Relaxed structures: Al4PAs3

One point defect at a time was put into Al4PAs3: Al vacancy (next to 4 As); P-on-As antisite (site 2 of 2); As interstitial. The perfect cell has 64 atoms. Its lattice was held, and the atoms relaxed.

A neutral Al vacancy (next to 4 As) in Al4PAs3 (Amm2), 64-atom cell, spin-polarized, relaxed in PBEsol:
{"group": "Fmm2", "cell": {"a": 15.905, "b": 15.913, "c": 22.472}, "sites": [["Al", "4a", 0, 0, 0.0029], ["Al", "4a", 0, 0, 0.5019], ["Al", "4a", 0, 0, 0.7499], ["Al", "8b", 0.25, 0.25, 0.2522], ["Al", "8b", 0.25, 0.25, 0.4999], ["Al", "8c", 0, 0.2456, 0.2506], ["Al", "8c", 0, 0.2499, 0.0025], ["Al", "8d", 0.2462, 0, 0.2518], ["Al", "8d", 0.2498, 0, 0.9998], ["Al", "16e", 0.1204, 0.1216, 0.1269], ["Al", "16e", 0.1227, 0.1253, 0.6239], ["Al", "16e", 0.1244, 0.1231, 0.3708], ["Al", "16e", 0.1281, 0.1255, 0.874], ["As", "8c", 0, 0.1113, 0.3049], ["As", "8c", 0, 0.1264, 0.8129], ["As", "8d", 0.1133, 0, 0.195], ["As", "8d", 0.1244, 0, 0.9374], ["As", "8d", 0.1245, 0, 0.4369], ["As", "8d", 0.1265, 0, 0.6875], ["As", "16e", 0.1239, 0.2481, 0.4367], ["As", "16e", 0.1251, 0.2497, 0.1876], ["As", "16e", 0.2484, 0.1243, 0.0635], ["P", "8c", 0, 0.1248, 0.0629], ["P", "8c", 0, 0.1249, 0.5624], ["P", "16e", 0.2499, 0.1249, 0.3122]]}

A neutral P-on-As antisite (site 2 of 2) in Al4PAs3 (Amm2), 64-atom cell, relaxed in PBEsol:
{"group": "Fmm2", "cell": {"a": 15.905, "b": 15.913, "c": 22.472}, "sites": [["Al", "8c", 0, 0.1218, 0.3765], ["Al", "8c", 0, 0.1249, 0.1273], ["Al", "8c", 0, 0.1251, 0.6272], ["Al", "8c", 0, 0.1255, 0.8749], ["Al", "8d", 0.1224, 0, 0.749], ["Al", "8d", 0.1226, 0, 0.249], ["Al", "8d", 0.1242, 0, 0.4974], ["Al", "8d", 0.1281, 0, 0.9989], ["Al", "16e", 0.1223, 0.2495, 0.2492], ["Al", "16e", 0.1274, 0.25, 0.4989], ["Al", "16e", 0.2495, 0.1248, 0.6246], ["Al", "16e", 0.2499, 0.1249, 0.3773], ["As", "4a", 0, 0, 0.9377], ["As", "8b", 0.25, 0.25, 0.1877], ["As", "8c", 0, 0.2489, 0.4376], ["As", "8d", 0.2499, 0, 0.6877], ["As", "16e", 0.1241, 0.1244, 0.5619], ["As", "16e", 0.1247, 0.1245, 0.313], ["As", "16e", 0.1248, 0.125, 0.0625], ["As", "16e", 0.1254, 0.1251, 0.8125], ["P", "4a", 0, 0, 0.1874], ["P", "4a", 0, 0, 0.4377], ["P", "4a", 0, 0, 0.6873], ["P", "8b", 0.25, 0.25, 0.4373], ["P", "8c", 0, 0.2499, 0.1874], ["P", "8d", 0.2489, 0, 0.4374]]}

A neutral As interstitial in Al4PAs3 (Amm2), 64-atom cell, relaxed in PBEsol:
65
Lattice="0 7.9523 7.9565 0 7.9523 -7.9565 -11.236 -7.9523 0" pbc="T T T"
Al -8.513 1.93 -6.058
P -9.821 -0.025 -6.023
P -4.178 3.999 -6.047
Al -2.833 5.971 -6
Al -5.71 3.942 -4.255
As -7.13 1.943 -4.086
As -1.306 6.043 -4.085
Al -11.227 -3.954 -3.962
Al -5.635 0.012 -3.991
Al -11.105 0.063 -4.016
As -7.024 5.986 -3.996
As -1.378 9.954 -3.983
P -4.945 3.172 -2.212
As -9.824 -3.957 -1.98
Al -8.451 -1.923 -1.991
As -4.231 -0.105 -1.987
P -9.8 0.043 -1.992
Al -2.864 1.922 -2.006
Al -8.41 1.981 -1.995
As -9.813 3.99 -1.992
Al -8.437 6.006 -1.991
Al -2.476 6.371 -2.015
As -4.214 8.049 -1.997
Al -2.799 10.03 -1.991
As -3.366 4.381 -1.083
As -7.037 -1.993 0.004
Al -5.644 0.002 0.006
As -1.408 1.993 0.003
Al -11.213 4.006 0.006
Al -0.028 4.032 -0.017
As -6.987 5.937 -0.019
Al -11.185 7.946 -0.014
Al -5.604 7.943 0.011
As -7.006 9.942 -0.016
As -1.377 9.974 0.002
Al -5.572 11.938 -0.021
As -1.398 13.931 -0.015
Al -11.041 0.143 0.06
As -7.089 1.961 0.078
Al -5.591 3.909 0.09
As -1.23 6.159 0.099
As -9.84 -3.966 1.966
Al -8.469 -1.931 1.987
As -4.205 0.031 1.974
Al -2.836 2.064 2.007
As -9.819 3.985 2.005
Al -2.837 5.926 1.966
Al -8.419 5.994 1.975
As -4.198 7.963 1.993
Al -2.821 9.986 1.978
P -9.808 0.036 2.078
Al -8.454 1.957 2.077
P -4.247 3.982 2.093
Al -11.223 -3.953 3.972
Al -11.215 0.015 4.007
Al -5.608 0.017 3.956
As -7.005 2.007 4.026
As -7.022 5.962 3.984
As -1.412 5.974 3.967
As -1.422 9.973 3.984
Al -5.564 3.983 4.055
P -9.831 0.002 5.968
Al -8.459 1.954 5.978
P -4.208 3.977 5.997
Al -2.814 5.876 5.961
